Relaxed structures: FeSi

The crystal structure of FeSi was changed from P213 to NiAs type, CsCl type or wurtzite. The composition was held, and the atoms and the lattice relaxed within each structure's symmetry.

FeSi (P63/mmc), started as NiAs type, relaxed in PBEsol (VASP):
{"group": "P6_3/mmc", "cell": {"a": 2.696, "c": 6.958}, "sites": [["Fe", "2a", 0, 0, 0], ["Si", "2c", "1/3", "2/3", 0.25]]}
